Relaxed structures: HgRuP2

Hydrostatic pressure was applied to HgRuP2. The atoms and the lattice relaxed at each pressure.

HgRuP2 (R3m), unstable to distortion according to a learned potential, relaxed in LAK (VASP):
{"group": "R3m", "cell": {"a": 3.906, "c": 19.846}, "sites": [["Hg", "3a", 0, 0, 0.5074], ["P", "3a", 0, 0, 0.1085], ["P", "3a", 0, 0, 0.6369], ["Ru", "3a", 0, 0, 0.9971]]}

HgRuP2 (R3m), unstable to distortion according to a learned potential, relaxed in rev-vdW-DF2 (CP2K):
{"group": "R3m", "cell": {"a": 3.869, "c": 19.614}, "sites": [["Hg", "3a", 0, 0, 0.4912], ["P", "3a", 0, 0, 0.3614], ["P", "3a", 0, 0, 0.8924], ["Ru", "3a", 0, 0, 0.005]]}

HgRuP2 (R3m), at 1.5 GPa, relaxed in r2SCAN (VASP):
{"group": "R3m", "cell": {"a": 3.819, "c": 19.363}, "sites": [["Hg", "3a", 0, 0, 0.4916], ["P", "3a", 0, 0, 0.3625], ["P", "3a", 0, 0, 0.8914], ["Ru", "3a", 0, 0, 0.0044]]}

HgRuP2 (R3m), at 1.5 GPa, relaxed in PBE (VASP):
{"group": "R3m", "cell": {"a": 3.85, "c": 19.459}, "sites": [["Hg", "3a", 0, 0, 0.5085], ["P", "3a", 0, 0, 0.1081], ["P", "3a", 0, 0, 0.6382], ["Ru", "3a", 0, 0, 0.9951]]}

HgRuP2 (R3m), at 1.5 GPa, relaxed in LAK (VASP):
{"group": "R3m", "cell": {"a": 3.882, "c": 19.74}, "sites": [["Hg", "3a", 0, 0, 0.4924], ["P", "3a", 0, 0, 0.3633], ["P", "3a", 0, 0, 0.8912], ["Ru", "3a", 0, 0, 0.0031]]}

HgRuP2 (R3m), at 1.5 GPa, relaxed in rev-vdW-DF2 (CP2K):
{"group": "R3m", "cell": {"a": 3.85, "c": 19.489}, "sites": [["Hg", "3a", 0, 0, 0.5089], ["P", "3a", 0, 0, 0.1078], ["P", "3a", 0, 0, 0.6385], ["Ru", "3a", 0, 0, 0.9947]]}

HgRuP2 (R3m), at 3 GPa, relaxed in r2SCAN (VASP):
{"group": "R3m", "cell": {"a": 3.802, "c": 19.265}, "sites": [["Hg", "3a", 0, 0, 0.4915], ["P", "3a", 0, 0, 0.3626], ["P", "3a", 0, 0, 0.8912], ["Ru", "3a", 0, 0, 0.0047]]}

HgRuP2 (R3m), at 3 GPa, relaxed in PBE (VASP):
{"group": "R3m", "cell": {"a": 3.832, "c": 19.344}, "sites": [["Hg", "3a", 0, 0, 0.5086], ["P", "3a", 0, 0, 0.1083], ["P", "3a", 0, 0, 0.6382], ["Ru", "3a", 0, 0, 0.9949]]}

HgRuP2 (R3m), at 3 GPa, relaxed in LAK (VASP):
{"group": "R3m", "cell": {"a": 3.86, "c": 19.647}, "sites": [["Hg", "3a", 0, 0, 0.5077], ["P", "3a", 0, 0, 0.1089], ["P", "3a", 0, 0, 0.6366], ["Ru", "3a", 0, 0, 0.9968]]}

HgRuP2 (R3m), at 3 GPa, relaxed in rev-vdW-DF2 (CP2K):
{"group": "R3m", "cell": {"a": 3.833, "c": 19.369}, "sites": [["Hg", "3a", 0, 0, 0.509], ["P", "3a", 0, 0, 0.108], ["P", "3a", 0, 0, 0.6385], ["Ru", "3a", 0, 0, 0.9944]]}

HgRuP2 (R3m), at 6 GPa, relaxed in r2SCAN (VASP):
{"group": "R3m", "cell": {"a": 3.773, "c": 19.083}, "sites": [["Hg", "3a", 0, 0, 0.5087], ["P", "3a", 0, 0, 0.109], ["P", "3a", 0, 0, 0.6374], ["Ru", "3a", 0, 0, 0.9949]]}

HgRuP2 (R3m), at 6 GPa, relaxed in PBE (VASP):
{"group": "R3m", "cell": {"a": 3.801, "c": 19.126}, "sites": [["Hg", "3a", 0, 0, 0.4912], ["P", "3a", 0, 0, 0.3617], ["P", "3a", 0, 0, 0.8914], ["Ru", "3a", 0, 0, 0.0057]]}

HgRuP2 (R3m), at 6 GPa, relaxed in LAK (VASP):
{"group": "R3m", "cell": {"a": 3.822, "c": 19.477}, "sites": [["Hg", "3a", 0, 0, 0.508], ["P", "3a", 0, 0, 0.1093], ["P", "3a", 0, 0, 0.6363], ["Ru", "3a", 0, 0, 0.9965]]}

HgRuP2 (R3m), at 6 GPa, relaxed in rev-vdW-DF2 (CP2K):
{"group": "R3m", "cell": {"a": 3.803, "c": 19.146}, "sites": [["Hg", "3a", 0, 0, 0.5091], ["P", "3a", 0, 0, 0.1084], ["P", "3a", 0, 0, 0.6386], ["Ru", "3a", 0, 0, 0.9939]]}
